Monoclinic Bi2P2Te2S from first principles

Bi2P2Te2S was built from Bi2P2Se3 (R-3m; itself made from Bi4Te3 by substitution) by replacing Se by Te, then replacing 33.3% of the Te by S in an ordered pattern.

PBEsol: plane-wave DFT (VASP), gave the structure
SevenNet-l3i5: machine-learned potential, relaxed for itself

Computing times, on virtual CPUs of a shared server
Method | k-points | One run
PBEsol (VASP) | 8×5×3 | 3.5 min on 6 CPUs
r2SCAN (VASP) | 8×5×3 | 4.1 min on 8 CPUs
SevenNet-l3i5 | n/a | under 1 s on 1 CPU
One run is the wall time to compute the 14-atom cell from scratch, at fixed geometry with those k-points, plus any analysis of its bands, orbitals and charges, which differs between methods.

A machine-learned potential finds that this structure, once disturbed, distorts and gains at least 47 meV per atom. The density of states is a broadened average over interpolated bands, and can be 20% or more from the value at the Fermi level itself. The formation energy's elemental references include orthorhombic P and the S8 molecule. The k-mesh alone changes the proportions of a cell here by 19.7%, so axial ratios and single lattice constants are uncertain by about that much.

data_Bi2P2Te2S
_symmetry_space_group_name_H-M 'P2/m'
_symmetry_Int_Tables_number 10
_cell_length_a 6.627
_cell_length_b 3.966
_cell_length_c 13.728
_cell_angle_alpha 90
_cell_angle_beta 102.84
_cell_angle_gamma 90
loop_
_atom_site_label
_atom_site_fract_x
_atom_site_fract_y
_atom_site_fract_z
P1 0.2179 0.5 0.114
P2 0.6938 0 0.1382
Te1 0 0 0
Te2 0.5 0.5 0
S1 0.4254 0 0.2058
Te3 0.0806 0.5 0.7389
Bi1 0.579 0.5 0.3843
Bi2 0.1934 0 0.4529

Property | Method and value
Formation energy (eV/atom) | PBEsol gives 0.100, SevenNet-l3i5 gives 0.080
Volume per atom (Å³) | PBEsol gives 25.13, SevenNet-l3i5 gives 28.88
Density of states within 0.4 eV of E_F (states/eV per atom) | PBEsol gives 0.38

It has no band gap in PBEsol, and the states at the Fermi level are mainly P p, Bi p and Te p.

At 0 K, SevenNet-l3i5 finds it unstable, with imaginary vibration at the zone centre (down to 219i cm⁻¹). In PBEsol it is unstable against its elements.